Relaxed structures: LaPt3

In LaPt3, every La atom was replaced by Ti or Zr. Each began in the structure of LaPt3, and the atoms and the lattice relaxed within its symmetry.

LaPt3 (Pm-3m), relaxed in r2SCAN (VASP):
{"group": "Pm-3m", "cell": {"a": 4.215}, "sites": [["La", "1a", 0, 0, 0], ["Pt", "3c", 0, 0.5, 0.5]]}

LaPt3 (Pm-3m), relaxed in LDA (VASP):
{"group": "Pm-3m", "cell": {"a": 4.145}, "sites": [["La", "1a", 0, 0, 0], ["Pt", "3c", 0, 0.5, 0.5]]}

LaPt3 (Pm-3m), relaxed in rSCAN (VASP):
{"group": "Pm-3m", "cell": {"a": 4.213}, "sites": [["La", "1a", 0, 0, 0], ["Pt", "3c", 0, 0.5, 0.5]]}

TiPt3 (Pm-3m), relaxed in LDA (VASP):
{"group": "Pm-3m", "cell": {"a": 3.881}, "sites": [["Pt", "3c", 0, 0.5, 0.5], ["Ti", "1a", 0, 0, 0]]}

TiPt3 (Pm-3m), relaxed in OFR2 (VASP):
{"group": "Pm-3m", "cell": {"a": 3.907}, "sites": [["Pt", "3c", 0, 0.5, 0.5], ["Ti", "1a", 0, 0, 0]]}

TiPt3 (Pm-3m), relaxed in rSCAN (VASP):
{"group": "Pm-3m", "cell": {"a": 3.925}, "sites": [["Pt", "3c", 0, 0.5, 0.5], ["Ti", "1a", 0, 0, 0]]}

ZrPt3 (Pm-3m), relaxed in LDA (VASP):
{"group": "Pm-3m", "cell": {"a": 3.979}, "sites": [["Pt", "3c", 0, 0.5, 0.5], ["Zr", "1a", 0, 0, 0]]}

ZrPt3 (Pm-3m), relaxed in OFR2 (VASP):
{"group": "Pm-3m", "cell": {"a": 4.005}, "sites": [["Pt", "3c", 0, 0.5, 0.5], ["Zr", "1a", 0, 0, 0]]}

ZrPt3 (Pm-3m), relaxed in rSCAN (VASP):
{"group": "Pm-3m", "cell": {"a": 4.024}, "sites": [["Pt", "3c", 0, 0.5, 0.5], ["Zr", "1a", 0, 0, 0]]}

ZrPt3 (Pm-3m), held on the lattice of LaPt3, relaxed in r2SCAN (VASP):
{"group": "Pm-3m", "cell": {"a": 4.214}, "sites": [["Pt", "3c", 0, 0.5, 0.5], ["Zr", "1a", 0, 0, 0]]}

ZrPt3 (Pm-3m), held on the lattice of LaPt3, relaxed in PBEsol (Quantum ESPRESSO):
{"group": "Pm-3m", "cell": {"a": 4.165}, "sites": [["Pt", "3c", 0, 0.5, 0.5], ["Zr", "1a", 0, 0, 0]]}

ZrPt3 (Pm-3m), held on the lattice of LaPt3, relaxed in LDA (VASP):
{"group": "Pm-3m", "cell": {"a": 4.145}, "sites": [["Pt", "3c", 0, 0.5, 0.5], ["Zr", "1a", 0, 0, 0]]}

ZrPt3 (Pm-3m), held on the lattice of LaPt3, relaxed in OFR2 (VASP):
{"group": "Pm-3m", "cell": {"a": 4.182}, "sites": [["Pt", "3c", 0, 0.5, 0.5], ["Zr", "1a", 0, 0, 0]]}

ZrPt3 (Pm-3m), held on the lattice of LaPt3, relaxed in rSCAN (VASP):
{"group": "Pm-3m", "cell": {"a": 4.213}, "sites": [["Pt", "3c", 0, 0.5, 0.5], ["Zr", "1a", 0, 0, 0]]}
